Relaxed structures: Zn2SiO4

In Zn2SiO4, one Si atom in 4 was replaced by Ge or In. All runs used one cell of 28 atoms, in which the atoms and the lattice relaxed.

Ge substituting for Si in Zn2SiO4 (I-42d), 1 in 4, relaxed in r2SCAN (VASP):
{"group": "P-4", "cell": {"a": 7.048, "c": 6.512}, "sites": [["Ge", "1b", 0, 0, 0.5], ["O", "4h", 0.0149, 0.7935, 0.3488], ["O", "4h", 0.0154, 0.6927, 0.8876], ["O", "4h", 0.1938, 0.4837, 0.6084], ["O", "4h", 0.3081, 0.4843, 0.1405], ["Si", "1c", 0.5, 0.5, 0], ["Si", "2g", 0, 0.5, 0.7469], ["Zn", "4h", 0.1578, 0.2509, 0.1173], ["Zn", "4h", 0.2517, 0.6506, 0.3745]]}

Ge substituting for Si in Zn2SiO4 (I-42d), 1 in 4, relaxed in PBEsol (VASP):
{"group": "P-4", "cell": {"a": 7.057, "c": 6.494}, "sites": [["Ge", "1b", 0, 0, 0.5], ["O", "4h", 0.0149, 0.7925, 0.3491], ["O", "4h", 0.0154, 0.694, 0.8879], ["O", "4h", 0.195, 0.484, 0.6079], ["O", "4h", 0.3068, 0.4842, 0.141], ["Si", "1c", 0.5, 0.5, 0], ["Si", "2g", 0, 0.5, 0.7468], ["Zn", "4h", 0.158, 0.251, 0.1176], ["Zn", "4h", 0.2523, 0.6518, 0.3744]]}

In substituting for Si in Zn2SiO4 (I-42d), 1 in 4, spin-polarized, relaxed in r2SCAN (VASP):
{"group": "P-4", "cell": {"a": 7.057, "c": 6.711}, "sites": [["In", "1b", 0, 0, 0.5], ["O", "4h", 0.0179, 0.765, 0.3246], ["O", "4h", 0.0187, 0.6925, 0.8767], ["O", "4h", 0.1947, 0.477, 0.6053], ["O", "4h", 0.3111, 0.4787, 0.1374], ["Si", "1c", 0.5, 0.5, 0], ["Si", "2g", 0, 0.5, 0.7389], ["Zn", "4h", 0.1532, 0.254, 0.1046], ["Zn", "4h", 0.2517, 0.6352, 0.3691]]}
